Computed properties of Ga5InP4Sb2 (Pmm2)

Ga5InP4Sb2 was derived from Ga5AlP4Sb2 (Pmm2; itself made from GaP by substitution) by replacing Al by In.

Method
VASP relaxed the cell in r2SCAN, with PBE PAW potentials (P, Ga_d, In_d, Sb), a 520 eV cutoff, Gaussian smearing of 0.1 eV. That geometry also served for G0W0@r2SCAN (VASP).

Computing times, on virtual CPUs of a shared AMD EPYC server
Method | k-points | One run
r2SCAN (VASP) | 9×3×6 | not given
TM (VASP) | 9×3×6 | not given
r2SCAN+D3(BJ) (GPAW) | 9×3×6 | 6.5 min on 8 CPUs
HSE06 (VASP) | 5×2×4 | not given
PBE0 (VASP) | 5×2×4 | not given
G0W0@r2SCAN (VASP) | 4×2×3 | not given
evGW0@r2SCAN (VASP) | 3×1×2 | not given
One run is the wall time to compute the 12-atom cell from scratch, at fixed geometry with those k-points, plus any analysis of its bands, orbitals and charges, which differs between methods.

The G0W0@r2SCAN gap is rough, as its basis and k-mesh aren't fully converged. Spin-orbit coupling is left out of the properties listed below, though the crystal holds Sb. The formation energy's elemental references include orthorhombic P.

Structure
The crystal is orthorhombic (Pmm2). Its primitive cell in POSCAR format:
Ga5InP4Sb2
1.0
4.0603 0 0
0 12.1817 0
0 0 5.7731
In P Ga Sb
1 4 5 2
Direct
0 0.5 0.0191
0 0 0.7404
0 0.6684 0.745
0.5 0.5 0.2862
0 0.3316 0.745
0 0.1651 0.9636
0.5 0 0.5154
0 0.8349 0.9636
0.5 0.6582 0.5182
0.5 0.3418 0.5182
0.5 0.1709 0.2426
0.5 0.8291 0.2426

Properties
Band gap (eV): r2SCAN gives 0.66, G0W0@r2SCAN gives 1.14
Formation energy (eV/atom): r2SCAN gives −0.352
Volume per atom (Å³): r2SCAN gives 23.80
Harmonic-mean hole mass (m_e): r2SCAN gives 0.15

In r2SCAN the gap is direct; the valence edge is mainly Sb p, Ga p and P p; the conduction edge is mainly Ga s and P s. The self-consistent evGW0@r2SCAN in the program VASP gives a band gap of 1.12 eV. PBE0 typically makes a semiconductor's gap 0.5 eV too wide. The hybrid PBE0 in the program VASP disagrees on the band gap, giving 1.62 eV. LDA in the program GPAW disagrees on the band gap, giving 0.18 eV.

Stability
At 0 K, the machine-learned potential PET-OMat-S finds no imaginary vibration in a supercell of 48 atoms.